Relaxed structures: SnSb2Te4

The amount of Pt in SnSb2Te4 was varied, by putting it in place of one Sb atom in cells of 28 and 14 atoms. In each cell the atoms and the lattice relaxed.

Pt substituting for Sb in SnSb2Te4 (R-3m), 12.5% Pt, relaxed in r2SCAN+rVV10:
{"group": "R3m", "cell": {"a": 8.596, "c": 41.507}, "sites": [["Pt", "3a", 0, 0, 0.9218], ["Sb", "3a", 0, 0, 0.0733], ["Sb", "9b", 0.0009, 0.5004, 0.9266], ["Sb", "9b", 0.0023, 0.5011, 0.0741], ["Sn", "3a", 0, 0, 0.4998], ["Sn", "9b", 0.0027, 0.5013, 0.5011], ["Te", "3a", 0, 0, 0.2116], ["Te", "3a", 0, 0, 0.3651], ["Te", "3a", 0, 0, 0.633], ["Te", "3a", 0, 0, 0.7876], ["Te", "9b", 0.0343, 0.5171, 0.6281], ["Te", "9b", 0.1673, 0.3345, 0.7008], ["Te", "9b", 0.1689, 0.3379, 0.1231], ["Te", "9b", 0.1795, 0.3591, 0.5489]]}

Pt substituting for Sb in SnSb2Te4 (R-3m), 12.5% Pt, relaxed in rVV10:
{"group": "R3m", "cell": {"a": 8.814, "c": 41.471}, "sites": [["Pt", "3a", 0, 0, 0.9243], ["Sb", "3a", 0, 0, 0.0715], ["Sb", "9b", 0.0008, 0.5004, 0.9281], ["Sb", "9b", 0.0027, 0.5014, 0.072], ["Sn", "3a", 0, 0, 0.4991], ["Sn", "9b", 0.003, 0.5015, 0.501], ["Te", "3a", 0, 0, 0.2126], ["Te", "3a", 0, 0, 0.3623], ["Te", "3a", 0, 0, 0.6352], ["Te", "3a", 0, 0, 0.7864], ["Te", "9b", 0.0323, 0.5162, 0.6306], ["Te", "9b", 0.1676, 0.3352, 0.6984], ["Te", "9b", 0.1693, 0.3386, 0.1223], ["Te", "9b", 0.1806, 0.3612, 0.5505]]}

Pt substituting for Sb in SnSb2Te4 (R-3m), 25% Pt, relaxed in r2SCAN+rVV10:
14
Lattice="2.1209 3.6734 0 2.1209 -3.6734 0 2.1209 1.2245 -27.2403" pbc="T T T"
Te 4.242 2.449 -25.532
Sb 4.242 0 -23.534
Te 2.121 1.224 -21.814
Te 4.242 2.449 -18.888
Sb 4.242 0 -17.189
Te 2.121 1.224 -15.039
Sn 2.121 -1.224 -13.23
Te 4.242 0 -11.12
Pt 2.121 1.224 -9.755
Te 2.121 -1.224 -8.514
Te 4.242 0 -5.89
Sb 2.121 1.224 -4.186
Te 2.121 -1.224 -2.138
Sn 4.242 0 -0.233

Pt substituting for Sb in SnSb2Te4 (R-3m), 25% Pt, relaxed in rVV10:
14
Lattice="2.1759 3.7689 0 2.1759 -3.7689 0 2.1759 1.2563 -27.3652" pbc="T T T"
Te 4.352 2.513 -25.575
Sb 4.352 0 -23.563
Te 2.176 1.256 -21.815
Te 4.352 2.513 -19.073
Sb 4.352 0 -17.367
Te 2.176 1.256 -15.176
Sn 2.176 -1.256 -13.353
Te 4.352 0 -11.151
Pt 2.176 1.256 -9.784
Te 2.176 -1.256 -8.52
Te 4.352 0 -5.936
Sb 2.176 1.256 -4.22
Te 2.176 -1.256 -2.138
Sn 4.352 0 -0.202
